Computed properties of Ti2PtPdGa2 (P-6m2)

The starting structure is a calculated one from the Open Quantum Materials Database.

r2SCAN: meta-GGA DFT (our DFT code), gave the structure
PBEsol: plane-wave DFT (our DFT code), relaxed for itself

Computing times, on virtual CPUs of a shared AMD EPYC server
Method | k-points | One run
r2SCAN (our DFT code) | 9×9×7 | 42 s on 1 CPU
PBEsol (our DFT code) | 9×9×7 | 30 s on 1 CPU
SCAN (VASP) | 9×9×7 | not given
TM (VASP) | 9×9×7 | not given
HSE06 (our DFT code) | 7×7×6 | 43 s on 4 CPUs
PBEsol+DMFT (w2dynamics) | 14×14×10 | not given
One run is the wall time to compute the 6-atom cell from scratch, at fixed geometry with those k-points, plus any analysis of its bands, orbitals and charges, which differs between methods. DMFT's k-points and times are for primitive cells, which can have fewer atoms, and one run covers its bands and all the iterations of its loop.

The plasma energy is the unscreened one, from the bands' slopes on the Fermi surface, which was sampled on a fine grid of its own, and not on the k-mesh. It is not the plasmon's energy, which is shifted by transitions between bands. Among metals that have been measured, Drude fits to optical data mostly come within 10% of such values for simple and noble metals. They are up to about 40% lower for transition metals and their compounds, and lower still for strongly correlated ones. The mean over directions is a root mean square, and can be far from the value in any one direction: here the values in the basal plane and along c differ by a factor of up to 2.1. Spin-orbit coupling can matter with Pt: in tests on metals with 5d elements, it lowered the plasma energy by 5% typically and 17% at most. The resistivity is only the part that phonons cause in a perfect, ordered crystal, by the Boltzmann equation with harmonic phonons and no thermal expansion. In tests, half of 74 compounds measured 1.1 to 2 times r2SCAN's value, or 1.2 to 2.1 times PBEsol's, in part from their defects. A quarter measured more, carbides often several times as much, and a few about a third less than was computed. Spin-orbit coupling is left out, and can matter with Pt: in tests with Ta, W, Re, Ir and Pt, leaving it out put the resistivity 4 to 36% low. The mean over directions is the inverse of the mean conductivity, and is near a polycrystal's value.

data_Ti2PtPdGa2
_symmetry_space_group_name_H-M 'P-6m2'
_symmetry_Int_Tables_number 187
_cell_length_a 4.382
_cell_length_b 4.382
_cell_length_c 5.472
_cell_angle_alpha 90
_cell_angle_beta 90
_cell_angle_gamma 120
loop_
_atom_site_label
_atom_site_fract_x
_atom_site_fract_y
_atom_site_fract_z
Ti1 0 0 0.2509
Ga1 0.3333 0.6667 0.5
Ga2 0.6667 0.3333 0
Pd1 0.3333 0.6667 0
Pt1 0.6667 0.3333 0.5

Method | Formation energy (eV/atom) | Volume per atom (Å³) | Resistivity from phonons at 300 K (mean over directions), in μΩ cm | Drude plasma energy (mean over directions), in eV
r2SCAN | −0.787 | 15.16 | 27.3 | 5.32
PBEsol | −0.779 | 14.86 | 26.8 | 5.16

It has no band gap in r2SCAN. It has none in HSE06 either. Dynamical mean-field theory (PBEsol+DMFT in w2dynamics; U = 5.1 eV and J = 0.7 eV on Pd d; U = 3.7 eV and J = 0.57 eV on Ti d) describes the paramagnet at 600 K. Such results depend on U and J. The paramagnet is a Fermi liquid. It has a mass enhancement of 1.2 and no large unscreened d moment.

At 0 K, r2SCAN finds no imaginary vibration in a supercell of 192 atoms.